Relaxed structures: Cu2Ga2S3Se

One point defect at a time was put into Cu2Ga2S3Se: Cu vacancy; Cu-on-Ga antisite. The perfect cell has 32 atoms. Its lattice was held, and the atoms relaxed.

A neutral Cu vacancy in Cu2Ga2S3Se (C2), 32-atom cell, relaxed in PBEsol (GPAW):
31
Lattice="-2.4359 5.3699 4.8024 2.4359 5.3699 -4.8024 -7.114 0 -9.6064" pbc="T T T"
Se -5.894 5.978 -11.993
Cu -5.24 4.614 -10.108
S -7.11 3.399 -9.6
S -7.101 8.784 -9.602
Cu -2.95 7.33 -9.094
S -4.71 6.042 -8.41
Ga -6.457 2.031 -7.811
Ga -0.572 4.715 -7.812
Ga -6.462 7.464 -7.781
Se -2.398 3.231 -7.354
Se -8.313 5.983 -7.205
Ga -4.242 10.121 -6.611
Ga -4.094 4.733 -6.545
S -5.953 3.389 -5.977
S 0.026 6.054 -5.985
S -5.915 8.7 -5.932
Cu -1.752 2.013 -5.387
Cu -7.698 4.681 -5.256
Cu -1.758 7.299 -5.289
S -3.548 0.724 -4.814
S -3.614 6.118 -4.774
Cu 0.604 4.644 -4.297
S -1.163 3.361 -3.641
S -7.091 6.112 -3.61
S -1.168 8.75 -3.621
Ga -2.956 4.755 -3.064
Se -4.783 3.306 -2.381
Ga -0.613 2.051 -1.79
Ga -0.619 7.431 -1.78
S -2.41 6.055 -1.189
Cu -1.833 4.643 0.501

A neutral Cu-on-Ga antisite in Cu2Ga2S3Se (C2), 32-atom cell, relaxed in PBEsol (GPAW):
32
Lattice="-2.4359 5.3699 4.8024 2.4359 5.3699 -4.8024 -7.114 0 -9.6064" pbc="T T T"
Cu -5.298 4.64 -10.114
S -7.106 8.779 -9.612
Cu -2.95 7.341 -9.061
S -4.719 6.052 -8.436
Ga -6.504 2.057 -7.821
Ga -0.511 4.739 -7.821
Ga -6.504 7.426 -7.823
Se -2.345 3.289 -7.195
Se -8.331 5.974 -7.183
Ga -4.156 4.786 -6.551
S -5.939 3.369 -5.978
S 0.027 6.063 -5.982
S -5.963 8.757 -5.99
Cu -7.698 4.634 -5.289
Cu -1.795 7.327 -5.34
S -3.551 0.722 -4.808
S -3.567 6.078 -4.759
Cu 0.59 4.614 -4.298
Cu -5.383 7.325 -4.326
S -1.19 3.404 -3.63
S -7.14 6.059 -3.61
S -1.165 8.73 -3.624
Cu -2.887 4.785 -3.043
Se -4.692 3.331 -2.433
Se 1.199 5.984 -2.408
Ga -0.632 2.086 -1.838
Ga -6.552 4.695 -1.797
Ga -0.677 7.394 -1.758
S -2.422 6.013 -1.2
Cu -4.108 7.318 -0.472
S -0.016 3.403 -0.006
Cu -1.841 4.664 0.503
